Relaxed structures: Ru6CoNi3

Biaxial strain was applied to Ru6CoNi3 in the (001) plane. Positive strain is tensile. The atoms and the rest of the lattice relaxed, so that the only stress is the imposed one.

Ru6CoNi3 (P4mm), -1.2% biaxial strain in the (001) plane, spin-polarized, relaxed in PBEsol (VASP):
{"group": "P4mm", "cell": {"a": 2.567, "c": 18.331}, "sites": [["Co", "1b", 0.5, 0.5, 0.4014], ["Ni", "1b", 0.5, 0.5, 0.2054], ["Ni", "1b", 0.5, 0.5, 0.598], ["Ni", "1b", 0.5, 0.5, 0.7949], ["Ru", "1a", 0, 0, 0.1055], ["Ru", "1a", 0, 0, 0.3048], ["Ru", "1a", 0, 0, 0.4983], ["Ru", "1a", 0, 0, 0.6964], ["Ru", "1a", 0, 0, 0.895], ["Ru", "1b", 0.5, 0.5, 0.0004]]}

Ru6CoNi3 (P4mm), -2.4% biaxial strain in the (001) plane, spin-polarized, relaxed in PBEsol (VASP):
{"group": "P4mm", "cell": {"a": 2.536, "c": 18.575}, "sites": [["Co", "1b", 0.5, 0.5, 0.4013], ["Ni", "1b", 0.5, 0.5, 0.2052], ["Ni", "1b", 0.5, 0.5, 0.5978], ["Ni", "1b", 0.5, 0.5, 0.7952], ["Ru", "1a", 0, 0, 0.1054], ["Ru", "1a", 0, 0, 0.3048], ["Ru", "1a", 0, 0, 0.4981], ["Ru", "1a", 0, 0, 0.6964], ["Ru", "1a", 0, 0, 0.8953], ["Ru", "1b", 0.5, 0.5, 0.0004]]}

Ru6CoNi3 (P4mm), -3.6% biaxial strain in the (001) plane, spin-polarized, relaxed in PBEsol (VASP):
{"group": "P4mm", "cell": {"a": 2.504, "c": 18.822}, "sites": [["Co", "1b", 0.5, 0.5, 0.4011], ["Ni", "1b", 0.5, 0.5, 0.2051], ["Ni", "1b", 0.5, 0.5, 0.5977], ["Ni", "1b", 0.5, 0.5, 0.7956], ["Ru", "1a", 0, 0, 0.1053], ["Ru", "1a", 0, 0, 0.3048], ["Ru", "1a", 0, 0, 0.4979], ["Ru", "1a", 0, 0, 0.6965], ["Ru", "1a", 0, 0, 0.8955], ["Ru", "1b", 0.5, 0.5, 0.0005]]}

Ru6CoNi3 (P4mm), -3.6% biaxial strain in the (001) plane, other dimensions held, spin-polarized, relaxed in PBEsol (VASP):
{"group": "P4mm", "cell": {"a": 2.504, "c": 18.078}, "sites": [["Co", "1b", 0.5, 0.5, 0.4015], ["Ni", "1b", 0.5, 0.5, 0.2058], ["Ni", "1b", 0.5, 0.5, 0.5978], ["Ni", "1b", 0.5, 0.5, 0.7945], ["Ru", "1a", 0, 0, 0.1064], ["Ru", "1a", 0, 0, 0.3049], ["Ru", "1a", 0, 0, 0.4985], ["Ru", "1a", 0, 0, 0.6961], ["Ru", "1a", 0, 0, 0.8941], ["Ru", "1b", 0.5, 0.5, 0.0003]]}
